Relaxed structures: MoRu6Al5

Films of MoRu6Al5 with (001) faces were cut to different thicknesses. Each has the bulk's composition, and bare surfaces. Indices refer to the conventional cell of the ordered crystal (Immm). On the cubic axes of the simpler crystal in which Al and Mo aren't told apart, (001) is of the type {110}. The in-plane lattice was held at the bulk's, and all atoms relaxed.

MoRu6Al5 (Immm), relaxed in PBEsol:
{"group": "Immm", "cell": {"a": 4.237, "b": 5.988, "c": 12.678}, "sites": [["Al", "2d", 0, 0.5, 0], ["Al", "4i", 0, 0, 0.332], ["Al", "4j", 0, 0.5, 0.3345], ["Mo", "2a", 0, 0, 0], ["Ru", "4h", 0, 0.2469, 0.5], ["Ru", "8l", 0, 0.2513, 0.1666]]}

MoRu6Al5 (Immm), relaxed in r2SCAN+D3(BJ):
{"group": "Immm", "cell": {"a": 4.232, "b": 5.978, "c": 12.662}, "sites": [["Al", "2d", 0, 0.5, 0], ["Al", "4i", 0, 0, 0.332], ["Al", "4j", 0, 0.5, 0.3342], ["Mo", "2a", 0, 0, 0], ["Ru", "4h", 0, 0.2468, 0.5], ["Ru", "8l", 0, 0.2513, 0.1667]]}

The (001) surface of MoRu6Al5 (Immm), 6.3 Å film, relaxed in r2SCAN:
12
Lattice="6.0041 0 0 0 4.2498 0 0 0 17.2595" pbc="T T F"
Al 3.002 0 6.501
Al 0 0 6.555
Ru 1.491 2.125 6.565
Ru 4.513 2.125 6.565
Ru 1.499 0 8.63
Ru 4.505 0 8.63
Al 0 2.125 8.63
Mo 3.002 2.125 8.63
Al 0 0 10.704
Ru 1.491 2.125 10.695
Ru 4.513 2.125 10.695
Al 3.002 0 10.758

The (001) surface of MoRu6Al5 (Immm), 6.3 Å film, relaxed in PBEsol:
12
Lattice="5.9885 0 0 0 4.2369 0 0 0 17.2595" pbc="T T F"
Al 0 0 6.537
Al 2.994 0 6.486
Ru 1.49 2.118 6.584
Ru 4.498 2.118 6.584
Ru 1.495 0 8.63
Ru 4.493 0 8.63
Al 0 2.118 8.63
Mo 2.994 2.118 8.63
Al 0 0 10.722
Ru 1.49 2.118 10.676
Ru 4.498 2.118 10.676
Al 2.994 0 10.773

The (001) surface of MoRu6Al5 (Immm), 6.3 Å film, relaxed in r2SCAN+D3(BJ):
12
Lattice="5.9786 0 0 0 4.2315 0 0 0 17.2595" pbc="T T F"
Al 2.989 0 6.497
Al 0 0 6.55
Ru 1.484 2.116 6.562
Ru 4.494 2.116 6.562
Ru 1.491 0 8.63
Ru 4.487 0 8.63
Al 0 2.116 8.63
Mo 2.989 2.116 8.63
Al 0 0 10.709
Ru 1.484 2.116 10.698
Ru 4.494 2.116 10.698
Al 2.989 0 10.762

The (001) surface of MoRu6Al5 (Immm), 12.7 Å film, relaxed in r2SCAN:
24
Lattice="6.0041 0 0 0 4.2498 0 0 0 23.5988" pbc="T T F"
Al 3.002 0 6.491
Al 0 0 6.55
Ru 1.492 2.125 6.552
Ru 4.512 2.125 6.552
Ru 1.496 0 8.637
Ru 4.508 0 8.637
Al 0 2.125 8.647
Mo 3.002 2.125 8.575
Al 0 0 10.746
Al 3.002 0 10.743
Ru 1.506 2.125 10.745
Ru 4.499 2.125 10.745
Ru 1.496 0 12.854
Ru 4.508 0 12.854
Al 0 2.125 12.856
Al 3.002 2.125 12.853
Mo 0 0 15.024
Al 3.002 0 14.951
Ru 1.506 2.125 14.962
Ru 4.498 2.125 14.962
Ru 1.51 0 17.047
Ru 4.494 0 17.047
Al 3.002 2.125 17.049
Al 0 2.125 17.107

The (001) surface of MoRu6Al5 (Immm), 12.7 Å film, relaxed in PBEsol:
24
Lattice="5.9885 0 0 0 4.2369 0 0 0 23.5988" pbc="T T F"
Al 0 0 6.539
Al 2.994 0 6.49
Ru 1.483 2.118 6.579
Ru 4.506 2.118 6.579
Ru 1.49 0 8.647
Ru 4.498 0 8.647
Mo 2.994 2.118 8.574
Al 0 2.118 8.664
Al 0 0 10.749
Al 2.994 0 10.74
Ru 1.502 2.118 10.75
Ru 4.486 2.118 10.75
Ru 1.492 0 12.849
Ru 4.496 0 12.849
Al 0 2.118 12.858
Al 2.994 2.118 12.85
Al 2.994 0 14.935
Mo 0 0 15.025
Ru 1.504 2.118 14.952
Ru 4.485 2.118 14.952
Ru 1.511 0 17.019
Ru 4.477 0 17.019
Al 0 2.118 17.109
Al 2.994 2.118 17.059

The (001) surface of MoRu6Al5 (Immm), 12.7 Å film, relaxed in r2SCAN+D3(BJ):
24
Lattice="5.9786 0 0 0 4.2315 0 0 0 23.5988" pbc="T T F"
Al 2.989 0 6.5
Al 0 0 6.557
Ru 1.485 2.116 6.56
Ru 4.494 2.116 6.56
Ru 1.488 0 8.645
Ru 4.491 0 8.645
Mo 2.989 2.116 8.586
Al 0 2.116 8.657
Al 2.989 0 10.747
Ru 1.498 2.116 10.749
Ru 4.48 2.116 10.749
Al 0 0 10.75
Ru 1.491 0 12.85
Ru 4.488 0 12.85
Al 2.989 2.116 12.849
Al 0 2.116 12.852
Al 2.989 0 14.942
Mo 0 0 15.013
Ru 1.502 2.116 14.953
Ru 4.477 2.116 14.953
Ru 1.505 0 17.039
Ru 4.474 0 17.039
Al 2.989 2.116 17.042
Al 0 2.116 17.099

The (001) surface of MoRu6Al5 (Immm), 19.0 Å film, relaxed in r2SCAN:
36
Lattice="6.0041 0 0 0 4.2498 0 0 0 29.938" pbc="T T F"
Al 0 0 6.541
Al 3.002 0 6.481
Ru 1.491 2.125 6.541
Ru 4.513 2.125 6.541
Ru 1.496 0 8.626
Ru 4.508 0 8.626
Al 0 2.125 8.639
Mo 3.002 2.125 8.556
Al 0 0 10.74
Al 3.002 0 10.72
Ru 1.506 2.125 10.733
Ru 4.498 2.125 10.733
Ru 1.507 0 12.849
Ru 4.497 0 12.849
Al 0 2.125 12.847
Al 3.002 2.125 12.84
Mo 0 0 14.969
Al 3.002 0 14.969
Ru 1.517 2.125 14.969
Ru 4.487 2.125 14.969
Ru 1.507 0 17.089
Ru 4.497 0 17.089
Al 0 2.125 17.091
Al 3.002 2.125 17.098
Al 0 0 19.198
Al 3.002 0 19.218
Ru 1.506 2.125 19.205
Ru 4.498 2.125 19.205
Ru 1.496 0 21.312
Ru 4.508 0 21.312
Al 0 2.125 21.299
Mo 3.002 2.125 21.382
Al 0 0 23.397
Ru 1.491 2.125 23.397
Ru 4.513 2.125 23.397
Al 3.002 0 23.457

The (001) surface of MoRu6Al5 (Immm), 19.0 Å film, relaxed in PBEsol:
36
Lattice="5.9885 0 0 0 4.2369 0 0 0 29.938" pbc="T T F"
Al 0 0 6.54
Al 2.994 0 6.489
Ru 1.481 2.118 6.577
Ru 4.507 2.118 6.577
Ru 1.49 0 8.645
Ru 4.498 0 8.645
Mo 2.994 2.118 8.566
Al 0 2.118 8.665
Al 2.994 0 10.728
Ru 1.503 2.118 10.747
Ru 4.486 2.118 10.747
Al 0 0 10.753
Al 2.994 2.118 12.848
Ru 1.504 0 12.854
Ru 4.485 0 12.854
Al 0 2.118 12.858
Mo 0 0 14.969
Al 2.994 0 14.969
Ru 1.514 2.118 14.969
Ru 4.475 2.118 14.969
Ru 1.504 0 17.084
Ru 4.485 0 17.084
Al 0 2.118 17.08
Al 2.994 2.118 17.09
Al 0 0 19.185
Al 2.994 0 19.21
Ru 1.503 2.118 19.191
Ru 4.486 2.118 19.191
Ru 1.49 0 21.293
Ru 4.498 0 21.293
Al 0 2.118 21.273
Mo 2.994 2.118 21.372
Al 0 0 23.398
Al 2.994 0 23.449
Ru 1.481 2.118 23.361
Ru 4.507 2.118 23.361

The (001) surface of MoRu6Al5 (Immm), 19.0 Å film, relaxed in r2SCAN+D3(BJ):
36
Lattice="5.9786 0 0 0 4.2315 0 0 0 29.938" pbc="T T F"
Al 2.989 0 6.503
Al 0 0 6.561
Ru 1.484 2.116 6.563
Ru 4.495 2.116 6.563
Ru 1.487 0 8.649
Ru 4.491 0 8.649
Mo 2.989 2.116 8.581
Al 0 2.116 8.662
Al 2.989 0 10.737
Al 0 0 10.758
Ru 1.499 2.116 10.751
Ru 4.48 2.116 10.751
Al 2.989 2.116 12.849
Ru 1.502 0 12.856
Ru 4.477 0 12.856
Al 0 2.116 12.856
Mo 0 0 14.969
Al 2.989 0 14.969
Ru 1.512 2.116 14.969
Ru 4.466 2.116 14.969
Ru 1.502 0 17.082
Ru 4.477 0 17.082
Al 0 2.116 17.082
Al 2.989 2.116 17.089
Al 0 0 19.18
Al 2.989 0 19.201
Ru 1.499 2.116 19.187
Ru 4.48 2.116 19.187
Ru 1.487 0 21.289
Ru 4.491 0 21.289
Al 0 2.116 21.276
Mo 2.989 2.116 21.357
Al 0 0 23.377
Al 2.989 0 23.435
Ru 1.484 2.116 23.375
Ru 4.495 2.116 23.375
